Relaxed structures: ScCo4Sn2Ge4

Films of ScCo4Sn2Ge4 were cut with (001) or (100) faces. Each has the bulk's composition, and bare surfaces. Indices refer to the conventional cell of the ordered crystal (I-42m). The in-plane lattice was held at the bulk's, and all atoms relaxed.

ScCo4Sn2Ge4 (I-42m), relaxed in PBEsol:
{"group": "I-42m", "cell": {"a": 6.456, "c": 8.279}, "sites": [["Co", "8i", 0.1695, 0.1695, 0.4126], ["Ge", "8i", 0.1695, 0.1695, 0.7045], ["Sc", "2a", 0, 0, 0], ["Sn", "4c", 0, 0.5, 0]]}

ScCo4Sn2Ge4 (I-42m), relaxed in r2SCAN+rVV10:
{"group": "I-42m", "cell": {"a": 6.464, "c": 8.283}, "sites": [["Co", "8i", 0.1707, 0.1707, 0.4116], ["Ge", "8i", 0.169, 0.169, 0.703], ["Sc", "2a", 0, 0, 0], ["Sn", "4c", 0, 0.5, 0]]}

The (001) surface of ScCo4Sn2Ge4 (I-42m), 12.4 Å film, relaxed in r2SCAN:
33
Lattice="6.4858 0 0 0 6.4858 0 0 0 24.6642" pbc="T T F"
Ge 5.49 0.996 6.259
Ge 0.996 5.49 6.259
Co 0.973 0.973 7.575
Co 5.513 5.513 7.575
Sn 3.243 0 7.798
Sn 0 3.243 7.798
Sc 3.243 3.243 8.337
Co 5.322 1.164 8.875
Co 1.164 5.322 8.875
Ge 1.082 1.082 9.851
Ge 5.403 5.403 9.851
Ge 4.358 2.128 10.655
Ge 2.128 4.358 10.655
Co 2.143 2.143 11.591
Co 4.343 4.343 11.591
Sc 0 0 12.332
Sn 3.243 0 12.332
Sn 0 3.243 12.332
Co 4.343 2.143 13.074
Co 2.143 4.343 13.074
Ge 2.128 2.128 14.009
Ge 4.358 4.358 14.009
Ge 5.403 1.082 14.813
Ge 1.082 5.403 14.813
Co 1.164 1.164 15.789
Co 5.322 5.322 15.789
Sc 3.243 3.243 16.327
Sn 3.243 0 16.866
Sn 0 3.243 16.866
Co 5.513 0.973 17.089
Co 0.973 5.513 17.089
Ge 0.996 0.996 18.405
Ge 5.49 5.49 18.405

The (001) surface of ScCo4Sn2Ge4 (I-42m), 12.4 Å film, relaxed in PBEsol:
33
Lattice="6.4556 0 0 0 6.4556 0 0 0 24.6642" pbc="T T F"
Ge 5.455 1.001 6.265
Ge 1.001 5.455 6.265
Co 0.971 0.971 7.579
Co 5.485 5.485 7.579
Sn 3.228 0 7.824
Sn 0 3.228 7.824
Sc 3.228 3.228 8.349
Co 5.317 1.139 8.887
Co 1.139 5.317 8.887
Ge 1.098 1.098 9.86
Ge 5.358 5.358 9.86
Ge 4.351 2.104 10.653
Ge 2.104 4.351 10.653
Co 2.148 2.148 11.593
Co 4.307 4.307 11.593
Sc 0 0 12.332
Sn 3.228 0 12.332
Sn 0 3.228 12.332
Co 4.307 2.148 13.071
Co 2.148 4.307 13.071
Ge 2.104 2.104 14.011
Ge 4.351 4.351 14.011
Ge 5.358 1.098 14.804
Ge 1.098 5.358 14.804
Co 1.139 1.139 15.777
Co 5.317 5.317 15.777
Sc 3.228 3.228 16.315
Sn 3.228 0 16.84
Sn 0 3.228 16.84
Co 5.485 0.971 17.085
Co 0.971 5.485 17.085
Ge 1.001 1.001 18.399
Ge 5.455 5.455 18.399

The (001) surface of ScCo4Sn2Ge4 (I-42m), 12.4 Å film, relaxed in r2SCAN+rVV10:
33
Lattice="6.4636 0 0 0 6.4636 0 0 0 24.6642" pbc="T T F"
Ge 5.464 0.999 6.269
Ge 0.999 5.464 6.269
Co 0.969 0.969 7.582
Co 5.495 5.495 7.582
Sn 3.232 0 7.815
Sn 0 3.232 7.815
Sc 3.232 3.232 8.339
Co 5.309 1.155 8.886
Co 1.155 5.309 8.886
Ge 1.084 1.084 9.857
Ge 5.379 5.379 9.857
Ge 4.347 2.117 10.658
Ge 2.117 4.347 10.658
Co 2.139 2.139 11.591
Co 4.324 4.324 11.591
Sc 0 0 12.332
Sn 3.232 0 12.332
Sn 0 3.232 12.332
Co 4.324 2.139 13.073
Co 2.139 4.324 13.073
Ge 2.117 2.117 14.006
Ge 4.347 4.347 14.006
Ge 5.379 1.084 14.807
Ge 1.084 5.379 14.807
Co 1.155 1.155 15.778
Co 5.309 5.309 15.778
Sc 3.232 3.232 16.325
Sn 3.232 0 16.85
Sn 0 3.232 16.85
Co 5.495 0.969 17.082
Co 0.969 5.495 17.082
Ge 0.999 0.999 18.395
Ge 5.464 5.464 18.395

The (100) surface of ScCo4Sn2Ge4 (I-42m), 9.7 Å film, relaxed in r2SCAN:
33
Lattice="6.4858 0 0 0 8.3086 0 0 0 21.6451" pbc="T T F"
Ge 2.288 1.782 6.541
Ge 4.198 6.527 6.541
Co 4.241 0.64 6.7
Co 2.245 7.669 6.7
Sn 0 0 7.275
Sn 0 4.154 7.344
Sc 3.243 4.154 7.806
Co 2.127 0.728 8.714
Ge 4.443 1.665 8.715
Ge 2.043 6.644 8.715
Co 4.359 7.58 8.714
Ge 1.068 2.48 9.667
Co 5.4 3.459 9.711
Co 1.085 4.849 9.711
Ge 5.418 5.828 9.667
Sc 0 0 10.823
Sn 3.243 0 10.823
Sn 3.243 4.154 10.823
Co 1.085 3.459 11.934
Co 5.4 4.849 11.934
Ge 5.418 2.48 11.978
Ge 1.068 5.828 11.978
Co 4.359 0.728 12.931
Ge 2.043 1.665 12.93
Ge 4.443 6.644 12.93
Co 2.127 7.58 12.931
Sc 3.243 4.154 13.839
Sn 0 4.154 14.301
Sn 0 0 14.37
Co 2.245 0.64 14.945
Co 4.241 7.669 14.945
Ge 4.198 1.782 15.104
Ge 2.288 6.527 15.104

The (100) surface of ScCo4Sn2Ge4 (I-42m), 9.7 Å film, relaxed in PBEsol:
33
Lattice="6.4556 0 0 0 8.2788 0 0 0 21.6451" pbc="T T F"
Ge 2.257 1.783 6.558
Ge 4.199 6.496 6.558
Co 4.216 0.65 6.705
Co 2.239 7.628 6.705
Sn 0 0 7.318
Sn 0 4.139 7.344
Sc 3.228 4.139 7.826
Co 2.123 0.715 8.722
Ge 4.415 1.673 8.727
Ge 2.04 6.606 8.727
Co 4.333 7.564 8.722
Ge 1.064 2.46 9.67
Co 5.379 3.457 9.717
Co 1.076 4.822 9.717
Ge 5.392 5.818 9.67
Sc 0 0 10.823
Sn 3.228 0 10.823
Sn 3.228 4.139 10.823
Co 1.076 3.457 11.928
Co 5.379 4.822 11.928
Ge 5.392 2.46 11.975
Ge 1.064 5.818 11.975
Co 4.333 0.715 12.923
Ge 2.04 1.673 12.918
Ge 4.415 6.606 12.918
Co 2.123 7.564 12.923
Sc 3.228 4.139 13.819
Sn 0 0 14.327
Sn 0 4.139 14.301
Co 2.239 0.65 14.94
Co 4.216 7.628 14.94
Ge 4.199 1.783 15.087
Ge 2.257 6.496 15.087

The (100) surface of ScCo4Sn2Ge4 (I-42m), 9.7 Å film, relaxed in r2SCAN+rVV10:
33
Lattice="6.4636 0 0 0 8.2835 0 0 0 21.6451" pbc="T T F"
Ge 2.27 1.777 6.544
Ge 4.194 6.506 6.544
Co 4.224 0.646 6.709
Co 2.239 7.638 6.709
Sn 0 0 7.292
Sn 0 4.142 7.35
Sc 3.232 4.142 7.808
Co 2.12 0.725 8.718
Ge 4.426 1.661 8.726
Ge 2.037 6.623 8.726
Co 4.343 7.559 8.718
Ge 1.066 2.471 9.671
Co 5.383 3.45 9.714
Co 1.081 4.834 9.714
Ge 5.398 5.812 9.671
Sc 0 0 10.823
Sn 3.232 0 10.823
Sn 3.232 4.142 10.823
Co 1.081 3.45 11.931
Co 5.383 4.834 11.931
Ge 5.398 2.471 11.975
Ge 1.066 5.812 11.975
Co 4.343 0.725 12.927
Ge 2.037 1.661 12.919
Ge 4.426 6.623 12.919
Co 2.12 7.559 12.927
Sc 3.232 4.142 13.837
Sn 0 4.142 14.295
Sn 0 0 14.353
Co 2.239 0.646 14.936
Co 4.224 7.638 14.936
Ge 4.194 1.777 15.101
Ge 2.27 6.506 15.101
